TiRuZnSn (I-4m2)

This crystal was built from TiRuIrSn (I-4m2) by replacing Ir by Zn.

Method
PBEsol: plane-wave DFT (our DFT code), gave the structure
PET-OMAD-S: machine-learned potential, relaxed for itself
LAK: meta-GGA DFT (VASP), relaxed for itself
LDA: plane-wave DFT (GPAW), relaxed for itself

Computing times, on virtual CPUs of a shared AMD EPYC server
Method | k-points | One run
PBEsol (our DFT code) | 12×12×12 | 44 s on 1 CPU
LDA (GPAW) | 12×12×12 | not given
OFR2 (VASP) | 12×12×12 | not given
LAK (VASP) | 12×12×12 | not given
HSE06 (our DFT code) | 11×11×11 | 40 s on 8 CPUs
PET-OMAD-S | n/a | under 1 s on 1 CPU
One run is the wall time to compute the 4-atom cell from scratch, at fixed geometry with those k-points, plus any analysis of its bands, orbitals and charges, which differs between methods.

A machine-learned potential finds that this structure, once disturbed, distorts and gains at least 22 meV per atom.

Structure
The crystal is tetragonal (I-4m2). Its primitive cell in fractional coordinates:
a, b, c = 4.615, 4.615, 4.615 Å; α, β, γ = 125.85°, 125.85°, 80.14°
Ti 0 0 0
Ru 0.25 0.75 0.5
Sn 0.5 0.5 0
Zn 0.75 0.25 0.5

Properties
Property | PBEsol | PET-OMAD-S | LAK | LDA
Band gap (eV) | 0.00 | n/a | 0.16 | 0.00
Formation energy (eV/atom) | −0.267 | −0.269 | −0.234 | −0.269
Volume per atom (Å³) | 15.58 | 15.58 | 16.46 | 15.11
Bulk modulus (GPa) | 162 | 153 | n/a | n/a
Shear modulus (GPa) | 29 | 29 | n/a | n/a
Debye temperature from elasticity (K) | 243 | 246 | n/a | n/a
Highest TO phonon at Γ (cm⁻¹) | 241 | 249 | n/a | n/a

It has no band gap in PBEsol.

Stability
At 0 K, PBEsol finds no imaginary vibration at the zone centre, though PET-OMAD-S finds it unstable, with imaginary vibration in a supercell of 32 atoms (down to 43i cm⁻¹).